Relaxed structures: LaB6

Films of LaB6 with (111) faces were cut to different thicknesses. Each has the bulk's composition, and bare surfaces. The in-plane lattice was held at the bulk's, and all atoms relaxed.

The (111) surface of LaB6 (Pm-3m), 4.8 Å film, relaxed in PBEsol (VASP):
14
Lattice="5.8419 0 0 -2.9209 5.0592 0 0 0 16.3365" pbc="T T F"
B 0 2.437 6.626
B -0.81 3.841 6.626
B 0.81 3.841 6.626
La 2.921 1.686 6.991
B 0 1.01 7.439
B -2.046 4.554 7.439
B 2.046 4.554 7.439
B 0.875 0.505 8.897
B 4.967 0.505 8.897
B 2.921 4.049 8.897
La 0 3.373 9.346
B 2.111 1.219 9.71
B 3.731 1.219 9.71
B 2.921 2.622 9.71

The (111) surface of LaB6 (Pm-3m), 7.2 Å film, relaxed in PBEsol (VASP):
21
Lattice="5.8419 0 0 -2.9209 5.0592 0 0 0 18.7212" pbc="T T F"
B 0 2.438 6.598
B -0.81 3.84 6.598
B 0.81 3.84 6.598
La 2.921 1.686 7.118
B 0 1.008 7.397
B -2.048 4.555 7.397
B 2.048 4.555 7.397
B 0.882 0.509 8.856
B 4.96 0.509 8.856
B 2.921 4.041 8.856
La 0 3.373 9.361
B 2.039 1.177 9.866
B 3.803 1.177 9.866
B 2.921 2.705 9.866
B 2.921 0.679 11.325
B 2.048 2.19 11.325
B 3.794 2.19 11.325
La 0 0 11.604
B -0.81 2.905 12.123
B 0.81 2.905 12.123
B 0 4.308 12.123

The (111) surface of LaB6 (Pm-3m), 9.5 Å film, relaxed in PBEsol (VASP):
28
Lattice="5.8419 0 0 -2.9209 5.0592 0 0 0 21.1059" pbc="T T F"
B 0 2.44 6.621
B -0.808 3.839 6.621
B 0.808 3.839 6.621
La 2.921 1.686 7.112
B 0 1.005 7.392
B -2.051 4.557 7.392
B 2.051 4.557 7.392
B 0.879 0.507 8.847
B 4.963 0.507 8.847
B 2.921 4.045 8.847
La 0 3.373 9.437
B 2.039 1.177 9.835
B 3.803 1.177 9.835
B 2.921 2.705 9.835
B 2.921 0.667 11.271
B 2.039 2.196 11.271
B 3.803 2.196 11.271
La 0 0 11.669
B -0.879 2.865 12.259
B 0.879 2.865 12.259
B 0 4.388 12.259
B 0 2.368 13.714
B -0.87 3.875 13.714
B 0.87 3.875 13.714
La 2.921 1.686 13.994
B 0 0.932 14.485
B -2.113 4.593 14.485
B 2.113 4.593 14.485

The (111) surface of LaB6 (Pm-3m), 11.9 Å film, relaxed in PBEsol (VASP):
35
Lattice="5.8419 0 0 -2.9209 5.0592 0 0 0 23.4906" pbc="T T F"
B 0 2.441 6.619
B -0.807 3.839 6.619
B 0.807 3.839 6.619
La 2.921 1.686 7.105
B 0 1.004 7.392
B -2.051 4.557 7.392
B 2.051 4.557 7.392
B 0.878 0.507 8.846
B 4.964 0.507 8.846
B 2.921 4.045 8.846
La 0 3.373 9.431
B 2.039 1.177 9.825
B 3.803 1.177 9.825
B 2.921 2.704 9.825
B 2.921 0.672 11.262
B 2.043 2.193 11.262
B 3.799 2.193 11.262
La 0 0 11.745
B -0.878 2.866 12.228
B 0.878 2.866 12.228
B 0 4.387 12.228
B 0 2.355 13.665
B -0.882 3.882 13.665
B 0.882 3.882 13.665
La 2.921 1.686 14.06
B 0 1.014 14.644
B -2.043 4.552 14.644
B 2.043 4.552 14.644
B 0.87 0.502 16.098
B 4.972 0.502 16.098
B 2.921 4.055 16.098
La 0 3.373 16.386
B 2.114 1.22 16.871
B 3.728 1.22 16.871
B 2.921 2.619 16.871
